Relaxed structures: KCoO2

Biaxial strain was applied to KCoO2 in the (110) plane. Positive strain is tensile. The atoms and the rest of the lattice relaxed, so that the only stress is the imposed one.

KCoO2 (Cmme), -2% biaxial strain in the (110) plane, spin-polarized, relaxed in PBEsol (VASP):
{"group": "Cmme", "cell": {"a": 5.198, "b": 5.358, "c": 7.73}, "sites": [["Co", "4g", 0, 0.25, 0.0906], ["K", "4g", 0, 0.25, 0.6591], ["O", "4a", 0.25, 0, 0], ["O", "4g", 0, 0.25, 0.3146]]}

KCoO2 (Cmme), -1% biaxial strain in the (110) plane, spin-polarized, relaxed in PBEsol (VASP):
{"group": "Cmme", "cell": {"a": 5.251, "b": 5.331, "c": 7.809}, "sites": [["Co", "4g", 0, 0.25, 0.0901], ["K", "4g", 0, 0.25, 0.6589], ["O", "4a", 0.25, 0, 0], ["O", "4g", 0, 0.25, 0.3123]]}

KCoO2 (Cmme), +1% biaxial strain in the (110) plane, spin-polarized, relaxed in PBEsol (VASP):
{"group": "Cmme", "cell": {"a": 5.282, "b": 5.357, "c": 7.966}, "sites": [["Co", "4g", 0, 0.25, 0.9112], ["K", "4g", 0, 0.25, 0.3404], ["O", "4a", 0.25, 0, 0], ["O", "4g", 0, 0.25, 0.6928]]}

KCoO2 (Cmme), +2% biaxial strain in the (110) plane, spin-polarized, relaxed in PBEsol (VASP):
{"group": "Cmme", "cell": {"a": 5.26, "b": 5.41, "c": 8.045}, "sites": [["Co", "4g", 0, 0.25, 0.9121], ["K", "4g", 0, 0.25, 0.3393], ["O", "4a", 0.25, 0, 0], ["O", "4g", 0, 0.25, 0.6955]]}

KCoO2 (Cmme), +2% biaxial strain in the (110) plane, other dimensions held, spin-polarized, relaxed in PBEsol (VASP):
{"group": "Cmme", "cell": {"a": 5.306, "b": 5.41, "c": 8.045}, "sites": [["Co", "4g", 0, 0.25, 0.9125], ["K", "4g", 0, 0.25, 0.3381], ["O", "4a", 0.25, 0, 0], ["O", "4g", 0, 0.25, 0.696]]}
